Monoclinic TiSiN2S from first principles

TiSiN2S was derived from GeSiN2O (Cm; itself made from Si2N2O by substitution) by replacing Ge by Ti, then replacing O by S.

How was it computed?
The geometry is from PBE (VASP, 520 eV cutoff) under symmetry constraints. Single-point runs followed with LDA (ABINIT).

Computing times, on virtual CPUs of a shared server
Method | k-points | One run
PBE (VASP) | 5×5×5 | not given
LDA (ABINIT) | 5×5×5 | 11 min on 4 CPUs
One run is the wall time to compute the 10-atom cell from scratch, at fixed geometry with those k-points, plus any analysis of its bands, orbitals and charges, which differs between methods.

The formation energy's elemental references include the S8 molecule.

Where are the atoms?
Monoclinic, Cm (No. 8), with a = 5.307 Å, b = 10.809 Å, c = 5.164 Å, β = 98.0°
N 4b (0.011, 0.2688, 0.622), 4b (0.360, 0.2974, 0.116)
S 2a (0.350, 0, 0.166), 2a (0.893, 0, 0.637)
Si 4b (0.303, 0.3208, 0.785)
Ti 4b (0.204, 0.1823, 0.319)

Ti has 4 N at 1.89 to 2.20 and 1 S at 2.30 Å; Si has 3 N at 1.71 to 1.77 and 1 S at 2.16 Å.

What is known of its stability?
At 0 K, PBE finds no imaginary vibration at the zone centre.

What does the calculation predict?
Property | PBE | LDA
Band gap (eV) | 1.31 | 1.19
Formation energy (eV/atom) | −1.043 | n/a
Volume per atom (Å³) | 14.67 | n/a
Mean static permittivity | 15.8 | n/a
Mean electronic permittivity | 7.42 | n/a

In PBE the gap is indirect; the valence edge is mainly S p; the conduction edge is mainly Ti d.